Crystal record: LiAg2Al (P4/mmm)

This crystal was modelled from LiAg2Al (Fm-3m) by rearranging the Li and Al atoms into a pattern of space group P4/mmm.

Method
Structure relaxed by PBE in the program VASP. Relaxed separately: the machine-learned potential MACE-MPA-0 and r2SCAN (GPAW).

Computing times, on virtual CPUs of a shared server
Method | k-points | One run
PBE (VASP) | 12×12×6 | not given
r2SCAN (GPAW) | 12×12×6 | 1.8 min on 4 CPUs
MACE-MPA-0 | n/a | under 1 s on 1 CPU
One run is the wall time to compute the 4-atom cell from scratch, at fixed geometry with those k-points, plus any analysis of its bands, orbitals and charges, which differs between methods.

The density of states is a broadened average over interpolated bands, and can be 20% or more from the value at the Fermi level itself. PBE: This metal's shear constants change too much with the k-mesh or smearing to give. The Fermi velocity is from interpolated bands, which at times puts it 10 to 20% too low. The k-mesh alone can make changes of about 3% in the density of states, so its trend here is hardly resolved.

Structure
The crystal is tetragonal (P4/mmm). Its primitive cell in fractional coordinates:
a, b, c = 3.214, 3.214, 6.198 Å; α, β, γ = 90°, 90°, 90°
Li 0 0 0
Al 0 0 0.5
Ag 0.5 0.5 0.7525
Ag 0.5 0.5 0.2475

Properties
Formation energy (eV/atom): PBE gives −0.189, MACE-MPA-0 gives −0.191
Volume per atom (Å³): PBE gives 16.00, MACE-MPA-0 gives 16.09, r2SCAN gives 15.60
Bulk modulus (GPa): PBE gives 68, MACE-MPA-0 gives 63
Density of states at E_F (states/eV per atom): PBE gives 0.25, r2SCAN gives 0.24
Highest phonon at Γ (cm⁻¹): PBE gives 353, MACE-MPA-0 gives 331, r2SCAN gives 364
Mean Fermi velocity (10⁵ m/s): PBE gives 12.1, r2SCAN gives 12.9

It has no band gap in PBE, and the states at the Fermi level are mainly Ag p and Ag d.

Stability
At 0 K, PBE finds no imaginary vibration at the zone centre.